Relaxed structures: Nb7Ni6

In Nb7Ni6, every Ni atom was replaced by Co, Cu or Pt. Each began in the structure of Nb7Ni6, and the atoms and the lattice relaxed within its symmetry.

Nb7Ni6 (R-3m), relaxed in PBEsol (VASP):
{"group": "R-3m", "cell": {"a": 4.87, "c": 26.63}, "sites": [["Nb", "3a", 0, 0, 0], ["Nb", "6c", 0, 0, 0.1642], ["Nb", "6c", 0, 0, 0.3472], ["Nb", "6c", 0, 0, 0.4515], ["Ni", "18h", 0.0056, 0.5028, 0.4117]]}

Nb7Ni6 (R-3m), relaxed in r2SCAN (VASP):
{"group": "R-3m", "cell": {"a": 4.919, "c": 26.959}, "sites": [["Nb", "3a", 0, 0, 0], ["Nb", "6c", 0, 0, 0.164], ["Nb", "6c", 0, 0, 0.3468], ["Nb", "6c", 0, 0, 0.4511], ["Ni", "18h", 0.0062, 0.5031, 0.4117]]}

Nb7Ni6 (R-3m), relaxed in RPBE (SIESTA):
{"group": "R-3m", "cell": {"a": 4.964, "c": 27.102}, "sites": [["Nb", "3a", 0, 0, 0], ["Nb", "6c", 0, 0, 0.164], ["Nb", "6c", 0, 0, 0.3471], ["Nb", "6c", 0, 0, 0.4514], ["Ni", "18h", 0.0057, 0.5029, 0.4116]]}

Nb7Co6 (R-3m), relaxed in PBEsol (VASP):
{"group": "R-3m", "cell": {"a": 4.914, "c": 25.747}, "sites": [["Co", "18h", 0.0081, 0.504, 0.4118], ["Nb", "3a", 0, 0, 0], ["Nb", "6c", 0, 0, 0.1661], ["Nb", "6c", 0, 0, 0.3466], ["Nb", "6c", 0, 0, 0.4501]]}

Nb7Co6 (R-3m), relaxed in RPBE (SIESTA):
{"group": "R-3m", "cell": {"a": 5.006, "c": 26.26}, "sites": [["Co", "18h", 0.0074, 0.5037, 0.4118], ["Nb", "3a", 0, 0, 0], ["Nb", "6c", 0, 0, 0.1661], ["Nb", "6c", 0, 0, 0.3464], ["Nb", "6c", 0, 0, 0.45]]}

Nb7Cu6 (R-3m), relaxed in RPBE (SIESTA):
{"group": "R-3m", "cell": {"a": 5.016, "c": 27.907}, "sites": [["Cu", "18h", 0.0049, 0.5025, 0.4114], ["Nb", "3a", 0, 0, 0], ["Nb", "6c", 0, 0, 0.1629], ["Nb", "6c", 0, 0, 0.3488], ["Nb", "6c", 0, 0, 0.4551]]}

Nb7Pt6 (R-3m), relaxed in r2SCAN (VASP):
{"group": "R-3m", "cell": {"a": 5.246, "c": 27.841}, "sites": [["Nb", "3a", 0, 0, 0], ["Nb", "6c", 0, 0, 0.1643], ["Nb", "6c", 0, 0, 0.3475], ["Nb", "6c", 0, 0, 0.453], ["Pt", "18h", 0.004, 0.502, 0.4125]]}

Nb7Pt6 (R-3m), relaxed in RPBE (SIESTA):
{"group": "R-3m", "cell": {"a": 5.287, "c": 27.943}, "sites": [["Nb", "3a", 0, 0, 0], ["Nb", "6c", 0, 0, 0.1644], ["Nb", "6c", 0, 0, 0.3475], ["Nb", "6c", 0, 0, 0.4532], ["Pt", "18h", 0.0039, 0.502, 0.4125]]}

Nb7Pt6 (R-3m), held on the lattice of Nb7Ni6, relaxed in PBEsol (VASP):
{"group": "R-3m", "cell": {"a": 4.87, "c": 26.63}, "sites": [["Nb", "3a", 0, 0, 0], ["Nb", "6c", 0, 0, 0.165], ["Nb", "6c", 0, 0, 0.3488], ["Nb", "6c", 0, 0, 0.4546], ["Pt", "18h", 0.0032, 0.5016, 0.4123]]}

Nb7Pt6 (R-3m), held on the lattice of Nb7Ni6, relaxed in RPBE (SIESTA):
{"group": "R-3m", "cell": {"a": 4.964, "c": 27.101}, "sites": [["Nb", "3a", 0, 0, 0], ["Nb", "6c", 0, 0, 0.1648], ["Nb", "6c", 0, 0, 0.3487], ["Nb", "6c", 0, 0, 0.4544], ["Pt", "18h", 0.0033, 0.5017, 0.4122]]}
